Relaxed structures: Tl

In pure Tl, every Tl atom was replaced by Na, Nb or W. Each began in the structure of Tl, and the atoms and the lattice relaxed within its symmetry.

Tl (Im-3m), relaxed in LDA (Quantum ESPRESSO):
{"group": "Im-3m", "cell": {"a": 3.787}, "sites": [["Tl", "2a", 0, 0, 0]]}

Tl (Im-3m), relaxed in r2SCAN (GPAW):
{"group": "Im-3m", "cell": {"a": 3.904}, "sites": [["Tl", "2a", 0, 0, 0]]}

Na (Im-3m), relaxed in PBE (CP2K):
{"group": "Im-3m", "cell": {"a": 4.217}, "sites": [["Na", "2a", 0, 0, 0]]}
